Computed properties of Cs2RbKH4 (P4/mmm)

Cs2RbKH4 was built from Rb3KH4 (Pm-3m) by replacing 66.7% of the Rb by Cs in an ordered pattern.

r2SCAN: meta-GGA DFT (our DFT code), gave the structure
HSE06: hybrid DFT (our DFT code), relaxed for itself
PBEsol: plane-wave DFT (our DFT code), relaxed for itself
LDA: plane-wave DFT (ABINIT), relaxed for itself

Computing times, on virtual CPUs of a shared Intel Xeon server
Method | k-points | One run
r2SCAN (our DFT code) | 5×5×5 | 50 s on 1 CPU
PBEsol (our DFT code) | 5×5×5 | 35 s on 1 CPU
LDA (ABINIT) | 5×5×5 | not given
HSE06 (our DFT code) | 3×3×3 | 43 s on 1 CPU
One run is the wall time to compute the 8-atom cell from scratch, at fixed geometry with those k-points, plus any analysis of its bands, orbitals and charges, which differs between methods. Semilocal runs correct the energies, forces and stresses of HSE06 (our DFT code) for a coarse k-mesh, and a single run's time leaves them out.

The HSE06 k-mesh is coarse, which can put its gap about 0.05 eV off.

Property | r2SCAN | HSE06 | PBEsol | LDA
Band gap (eV) | 2.22 | 2.82 | 1.63 | 1.28
Formation energy (eV/atom) | −0.241 | −0.168 | −0.178 | −0.265
Volume per atom (Å³) | 29.24 | 29.46 | 27.89 | 25.96
Bulk modulus (GPa) | n/a | 11 | 11 | n/a
Harmonic-mean electron mass (m_e) | 0.534 | 0.526 | 0.513 | n/a
Harmonic-mean hole mass (m_e) | 0.75 | 0.72 | 0.63 | n/a
Long-wavelength refractive index | 1.66 | n/a | 1.76 | n/a
Shear modulus (GPa) | n/a | 8 | 8 | n/a

In r2SCAN the gap is direct; the valence edge is mainly H s; the conduction edge is mainly K s. Local-orbital rev-vdW-DF2 in the program CP2K disagrees on the formation energy, giving 0.000 eV/atom.

At 0 K, r2SCAN finds it unstable, with imaginary vibration at the zone centre (down to 33i cm⁻¹).

Tetragonal, P4/mmm (No. 123), with a = 6.152 Å, c = 6.179 Å
H 1d (1/2, 1/2, 1/2), 2f (0, 1/2, 0), 1b (0, 0, 1/2)
K 1a (0, 0, 0)
Cs 2e (0, 1/2, 1/2)
Rb 1c (1/2, 1/2, 0)

Cs has 6 H at 3.08 to 3.09 Å; K has 6 H at 3.08 to 3.09 Å; Rb has 6 H at 3.08 to 3.09 Å.